CsBaNiO3 (Cmce)

The starting structure is that of KBaFeO3 (Cmce), with Fe replaced by Ni, and K replaced by Cs.

VASP relaxed the atoms and the lattice in PBE+U, with PBE PAW potentials (O, Ni_pv, Cs_sv, Ba_sv_GW), a 520 eV cutoff, Gaussian smearing of 0.05 eV, U = 6.2 eV on Ni d and 4×4×2 k-points along the computed cell's own vectors. r2SCAN was run once at that geometry, with no U, from the same starting spins. The spins are collinear and spin–orbit coupling is left out, so no moment has an orbital part. An atom's moment is the part within a sphere round it, so the atoms' moments needn't add up to the cell's. In a test, such moments on V to Ni lay typically 0.2 to 0.4 μB from measured ordered moments. In a test, a search of spin orders like the one below ended with antiparallel spins for three in four known antiferromagnets, and with parallel ones for seven in eight ferromagnets.

Computing times, on virtual CPUs of a shared server
Method | k-points | Work | Runs | Total CPU time
PBE+U (VASP) | 4×4×2 | 1 cell of 24 atoms, relaxed | 16 | 18 h
r2SCAN (VASP) | 4×4×2 | 1 cell of 24 atoms, fixed geometry | 1 | 2 h
A total includes any relaxation, mostly from another method's geometry, and further runs for band edges, spin states, other properties or references, whose cells and meshes can differ.

The PBE+U formation energy is against the pure elements, each relaxed by the same method but with no U on Ni. It includes the fitted corrections of Wang et al. (2021) that the Materials Project uses: −0.687 eV for each O and −2.541 eV for each Ni. In a test on known compounds, such values lay typically 0.05 eV per atom from measured enthalpies, and over 0.18 in one case of ten. It doesn't show whether the crystal is stable against other compounds.

The crystal is orthorhombic (Cmce). Its 24-atom cell in JSON:
{"lattice_angstrom": [[2.961, -6.0089, 0.0], [2.961, 6.0089, 0.0], [0.0, 0.0, 12.982]], "species": ["O", "O", "O", "O", "O", "O", "O", "O", "O", "O", "O", "O", "Ni", "Ni", "Ni", "Ni", "Cs", "Cs", "Cs", "Cs", "Ba", "Ba", "Ba", "Ba"], "fractional": [[0.4864, 0.0136, 0.25], [0.0136, 0.4864, 0.75], [0.5136, 0.9864, 0.75], [0.9864, 0.5136, 0.25], [0.9216, 0.0784, 0.383], [0.0784, 0.9216, 0.617], [0.5784, 0.4216, 0.883], [0.1854, 0.8146, 0.0518], [0.6854, 0.3146, 0.4482], [0.3146, 0.6854, 0.5518], [0.8146, 0.1854, 0.9482], [0.4216, 0.5784, 0.117], [0.723, 0.277, 0.835], [0.223, 0.777, 0.665], [0.277, 0.723, 0.165], [0.777, 0.223, 0.335], [0.962, 0.038, 0.1452], [0.038, 0.962, 0.8548], [0.538, 0.462, 0.6452], [0.462, 0.538, 0.3548], [0.1508, 0.8492, 0.4182], [0.3492, 0.6508, 0.9182], [0.6508, 0.3492, 0.0818], [0.8492, 0.1508, 0.5818]]}

Spin moments in μB, in the same order of atoms:
PBE+U: 0.00 0.00 0.00 0.00 0.23 −0.23 0.23 −0.24 0.24 −0.24 0.24 −0.23 1.97 −1.97 −1.97 1.97 0.00 0.00 0.00 0.00 0.00 0.00 0.00 0.00
r2SCAN: 0.00 0.00 0.00 0.00 0.27 −0.27 0.27 −0.26 0.26 −0.26 0.26 −0.27 1.77 −1.77 −1.77 1.77 0.00 0.00 0.00 0.00 0.00 0.00 0.00 0.00

Net spin moment of the 24-atom cell: PBE+U gives 0.00 μB, r2SCAN gives 0.00 μB
Formation energy: PBE+U gives −1.823 eV/atom
Volume: PBE+U gives 19.25 Å³ per atom

In PBE+U the state given has antiparallel spins that cancel, and a gap at the computed k-points. Its spins started with sizes of 1 μB on Ni. The crystal was first relaxed from a start with parallel spins, and two other patterns of signs were then tried at that geometry. The lower lay 108 meV per atom of Ni below the first state, so it was relaxed in its turn and is the one given. The first had parallel spins, with a net moment of 12.00 μB for this cell. An order that wasn't tried may lie lower. The relaxation kept the symmetry of the atoms and their starting spins. Any distortions of under 0.02 Å were then averaged out.